Relaxed structures: CuInSn2O6

In CuInSn2O6, every Sn atom was replaced by Si, Ge or Hf. Each began in the structure of CuInSn2O6, and the atoms and the lattice relaxed within its symmetry.

CuInSi2O6 (R3), relaxed in PBEsol (Quantum ESPRESSO):
{"group": "R3", "cell": {"a": 4.805, "c": 14.639}, "sites": [["Cu", "3a", 0, 0, 0.3945], ["In", "3a", 0, 0, 0.6393], ["O", "9b", 0.0082, 0.611, 0.427], ["O", "9b", 0.0442, 0.3376, 0.8967], ["Si", "3a", 0, 0, 0.1594], ["Si", "3a", 0, 0, 0.8355]]}

CuInGe2O6 (R3), relaxed in PBEsol (Quantum ESPRESSO):
{"group": "R3", "cell": {"a": 5.053, "c": 14.595}, "sites": [["Cu", "3a", 0, 0, 0.4031], ["Ge", "3a", 0, 0, 0.1561], ["Ge", "3a", 0, 0, 0.8385], ["In", "3a", 0, 0, 0.6377], ["O", "9b", 0.0141, 0.624, 0.4208], ["O", "9b", 0.0398, 0.3422, 0.9008]]}

CuInHf2O6 (R3), relaxed in PBEsol (Quantum ESPRESSO):
{"group": "R3", "cell": {"a": 5.396, "c": 14.648}, "sites": [["Cu", "3a", 0, 0, 0.5954], ["Hf", "3a", 0, 0, 0.151], ["Hf", "3a", 0, 0, 0.8522], ["In", "3a", 0, 0, 0.3597], ["O", "9b", 0.0035, 0.314, 0.7629], ["O", "9b", 0.0535, 0.6939, 0.9177]]}

CuInGe2O6 (R3), held on the lattice of CuInSn2O6, relaxed in r2SCAN (VASP):
{"group": "R3", "cell": {"a": 5.405, "c": 14.731}, "sites": [["Cu", "3a", 0, 0, 0.412], ["Ge", "3a", 0, 0, 0.1562], ["Ge", "3a", 0, 0, 0.8376], ["In", "3a", 0, 0, 0.634], ["O", "9b", 0.0193, 0.6286, 0.4228], ["O", "9b", 0.035, 0.3396, 0.8973]]}

CuInGe2O6 (R3), held on the lattice of CuInSn2O6, relaxed in PBEsol (Quantum ESPRESSO):
{"group": "R3", "cell": {"a": 5.402, "c": 14.657}, "sites": [["Cu", "3a", 0, 0, 0.5859], ["Ge", "3a", 0, 0, 0.1628], ["Ge", "3a", 0, 0, 0.8434], ["In", "3a", 0, 0, 0.3671], ["O", "9b", 0.0067, 0.3699, 0.4356], ["O", "9b", 0.0524, 0.698, 0.9113]]}
